Relaxed structures: Cu2InGaSe4

In Cu2InGaSe4, every Cu atom was replaced by Li or Au. Each began in the structure of Cu2InGaSe4, and the atoms and the lattice relaxed within its symmetry.

Cu2InGaSe4 (I-4), relaxed in PBEsol+U (VASP):
{"group": "I-4", "cell": {"a": 5.673, "c": 11.335}, "sites": [["Cu", "2a", 0, 0, 0], ["Cu", "2d", 0, 0.5, 0.75], ["Ga", "2c", 0, 0.5, 0.25], ["In", "2b", 0, 0, 0.5], ["Se", "8g", 0.2326, 0.2356, 0.8691]]}

Cu2InGaSe4 (I-4), relaxed in HSE06 (our DFT code):
{"group": "I-4", "cell": {"a": 5.738, "c": 11.425}, "sites": [["Cu", "2a", 0, 0, 0], ["Cu", "2d", 0, 0.5, 0.75], ["Ga", "2c", 0, 0.5, 0.25], ["In", "2b", 0, 0, 0.5], ["Se", "8g", 0.236, 0.7607, 0.1307]]}

Cu2InGaSe4 (I-4), relaxed in HISS+SOC (our DFT code):
{"group": "I-4", "cell": {"a": 5.713, "c": 11.352}, "sites": [["Cu", "2a", 0, 0, 0], ["Cu", "2d", 0, 0.5, 0.75], ["Ga", "2c", 0, 0.5, 0.25], ["In", "2b", 0, 0, 0.5], ["Se", "8g", 0.236, 0.7579, 0.1306]]}

Au2InGaSe4 (I-4), unstable to distortion according to a learned potential, relaxed in PBEsol (our DFT code):
{"group": "I-4", "cell": {"a": 5.923, "c": 11.672}, "sites": [["Au", "2a", 0, 0, 0], ["Au", "2d", 0, 0.5, 0.75], ["Ga", "2c", 0, 0.5, 0.25], ["In", "2b", 0, 0, 0.5], ["Se", "8g", 0.2363, 0.7443, 0.1311]]}

Au2InGaSe4 (I-4), unstable to distortion according to a learned potential, relaxed in PBEsol+U (VASP):
{"group": "I-4", "cell": {"a": 5.923, "c": 11.677}, "sites": [["Au", "2a", 0, 0, 0], ["Au", "2d", 0, 0.5, 0.75], ["Ga", "2c", 0, 0.5, 0.25], ["In", "2b", 0, 0, 0.5], ["Se", "8g", 0.2363, 0.7445, 0.1312]]}

Au2InGaSe4 (I-4), unstable to distortion according to a learned potential, relaxed in HSE06 (our DFT code):
{"group": "I-4", "cell": {"a": 5.988, "c": 11.66}, "sites": [["Au", "2a", 0, 0, 0], ["Au", "2d", 0, 0.5, 0.75], ["Ga", "2c", 0, 0.5, 0.25], ["In", "2b", 0, 0, 0.5], ["Se", "8g", 0.2366, 0.7373, 0.1309]]}

Au2InGaSe4 (I-4), unstable to distortion according to a learned potential, relaxed in HISS+SOC (our DFT code):
{"group": "I-4", "cell": {"a": 5.934, "c": 11.581}, "sites": [["Au", "2a", 0, 0, 0], ["Au", "2d", 0, 0.5, 0.75], ["Ga", "2c", 0, 0.5, 0.25], ["In", "2b", 0, 0, 0.5], ["Se", "8g", 0.2356, 0.2634, 0.3691]]}
